Crystal record: HfZnO3 (R32)

This crystal was derived from CeZnO3 (R32; itself made from Al2O3 by substitution) by replacing Ce by Hf.

Method
The geometry is from PBEsol (our DFT code, 420 eV cutoff) under symmetry constraints. Single-point runs followed with the hybrid PBE0 (VASP) and vdW-DF-cx+U (VASP; U = 4 eV on Mn d, U = 7.5 eV on Zn d, U = 4.5 eV on Ce f). Values from the machine-learned potential MACE-MPA-0 follow a separate relaxation.

Computing times, on virtual CPUs of a shared Intel Xeon (Granite Rapids) server
Method | k-points | One run
PBEsol (our DFT code) | 6×6×6 | 1.9 min on 1 CPU
vdW-DF-cx+U (VASP) | 6×6×6 | not given
r2SCAN+rVV10 (our DFT code) | 6×6×6 | 71 s on 1 CPU
PBE0 (VASP) | 3×3×3 | not given
MACE-MPA-0 | n/a | under 1 s on 1 CPU
One run is the wall time to compute the 10-atom cell from scratch, at fixed geometry with those k-points, plus any analysis of its bands, orbitals and charges, which differs between methods.

In PBEsol, the valence edge lies off the points of symmetry and was only roughly located, which at times puts the hole mass 10% or more off.

Properties
Property | Method and value
Band gap (eV) | PBEsol gives 3.27, PBE0 gives 5.89, vdW-DF-cx+U gives 3.86
Formation energy (eV/atom) | PBEsol gives −2.604
Volume per atom (Å³) | PBEsol gives 11.56, MACE-MPA-0 gives 11.99
Bulk modulus (GPa) | PBEsol gives 160, MACE-MPA-0 gives 129
Harmonic-mean electron mass (m_e) | PBEsol gives 0.361
Harmonic-mean hole mass (m_e) | PBEsol gives 1.71
Shear modulus (GPa) | PBEsol gives 38, MACE-MPA-0 gives 30
Debye temperature from elasticity (K) | PBEsol gives 318, MACE-MPA-0 gives 282
Highest TO phonon at Γ (cm⁻¹) | PBEsol gives 706, MACE-MPA-0 gives 681

In PBEsol the gap is indirect; the valence edge is mainly O p; the conduction edge is mainly Zn s and O s.

Stability
At 0 K, PBEsol finds no imaginary vibration at the zone centre.

Structure
Trigonal, R32 (No. 155, hexagonal axes), with a = 5.253 Å, c = 14.521 Å
O 9d (0, 0.7062, 0), 9e (0, 0.3135, 1/2)
Zn 6c (0, 0, 0.3853)
Hf 6c (0, 0, 0.1042)

Hf has 6 O at 2.02 to 2.16 Å; Zn has 6 O at 2.01 to 2.34 Å.